Computed properties of SrPtF (R-3m)

SrPtF was derived from BaPtF (R-3m) by replacing Ba by Sr.

The geometry is from r2SCAN (VASP, 520 eV cutoff) under symmetry constraints. Single-point runs followed with the hybrid HSE06 (VASP). Values from PBEsol (VASP) and the machine-learned potential PET-MAD-S 1.6 follow a separate relaxation.

Computing times, on virtual CPUs of a shared Intel Xeon server
Method | k-points | One run
r2SCAN (VASP) | 10×10×10 | not given
r2SCAN (GPAW) | 10×10×10 | 12 min on 8 CPUs
PBEsol (VASP) | 10×10×10 | not given
OFR2 (VASP) | 10×10×10 | not given
r2SCAN+rVV10 (VASP) | 10×10×10 | not given
B1WC (VASP) | 5×5×5 | not given
HSE06 (VASP) | 5×5×5 | not given
PET-MAD-S 1.6 | n/a | under 1 s on 1 CPU
One run is the wall time to compute the 6-atom cell from scratch, at fixed geometry with those k-points, plus any analysis of its bands, orbitals and charges, which differs between methods.

Spin-orbit coupling is left out of the properties listed below, though the crystal holds Pt.

Band gap (eV): r2SCAN gives 0.08, HSE06 gives 0.30, PBEsol gives 0.00
Formation energy (eV/atom): r2SCAN gives −2.455, PBEsol gives −2.213, PET-MAD-S 1.6 gives −2.452
Volume per atom (Å³): r2SCAN gives 20.74, PBEsol gives 20.33, PET-MAD-S 1.6 gives 20.87
Bulk modulus (GPa): PBEsol gives 86, PET-MAD-S 1.6 gives 92
Shear modulus (GPa): PBEsol gives 32, PET-MAD-S 1.6 gives 30
Debye temperature from elasticity (K): PBEsol gives 241, PET-MAD-S 1.6 gives 236
Highest TO phonon at Γ (cm⁻¹): r2SCAN gives 287, PBEsol gives 278, PET-MAD-S 1.6 gives 290

The hybrid B1WC in the program VASP disagrees on the band gap, giving 0.61 eV.

At 0 K, r2SCAN finds no imaginary vibration at the zone centre.

The crystal is trigonal (R-3m). Its primitive cell in extended XYZ format, in Å:
6
Lattice="2.1481 3.7207 0 -2.1481 3.7207 0 0 -2.4804 7.7844" pbc="T T T"
F 0 0 4.679
F 0 4.961 3.105
Sr 0 0 2.208
Sr 0 4.961 5.576
Pt 0 2.48 0.05
Pt 0 2.48 7.735

Sr has 4 F at 2.47 to 2.64 Å.